Computed properties of NaLiVNbS6 (R3)

NaLiVNbS6 was modelled from Li2TaNbS6 (R3; itself made from LiTaO3 by substitution) by replacing Ta by P, then replacing 50% of the Li by Na in an ordered pattern, then replacing P by V.

How was it computed?
PBE: plane-wave DFT (VASP), gave the structure
MACE-MPA-0: machine-learned potential, relaxed for itself

Computing times, on virtual CPUs of a shared server
Method | k-points | One run
PBE (VASP) | 5×5×5 | not given
r2SCAN (Quantum ESPRESSO) | 5×5×5 | 21 min on 6 CPUs
MACE-MPA-0 | n/a | under 1 s on 1 CPU
One run is the wall time to compute the 10-atom cell from scratch, at fixed geometry with those k-points, plus any analysis of its bands, orbitals and charges, which differs between methods.

An atom moved by 1.1 Å as the cell relaxed, so its bonds may not be those that it was built with. The formation energy's elemental references include the S8 molecule.

Where are the atoms?
The crystal is trigonal (R3). Its primitive cell in JSON:
{"lattice_angstrom": [[-1.763, -7.1653, -3.0536], [3.526, -7.1653, 0.0], [-1.763, -7.1653, 3.0536]], "species": ["Na", "Li", "S", "S", "S", "S", "S", "S", "Nb", "V"], "fractional": [[0.2981, 0.2981, 0.2981], [0.7986, 0.7986, 0.7986], [0.8833, 0.4984, 0.2045], [0.374, 0.7331, 0.0918], [0.7331, 0.0918, 0.374], [0.0918, 0.374, 0.7331], [0.2045, 0.8833, 0.4984], [0.4984, 0.2045, 0.8833], [0.4805, 0.4805, 0.4805], [0.114, 0.114, 0.114]]}

What does the calculation predict?
Method | Band gap (eV) | Formation energy (eV/atom) | Volume per atom (Å³) | Bulk modulus (GPa)
PBE | 0.71 | −0.909 | 23.15 | n/a
MACE-MPA-0 | n/a | −0.898 | 21.70 | 24

In PBE the gap is indirect; the valence edge is mainly S p; the conduction edge is mainly V d.

What is known of its stability?
At 0 K, MACE-MPA-0 finds it unstable, with imaginary vibration in a supercell of 80 atoms (down to 25i cm⁻¹).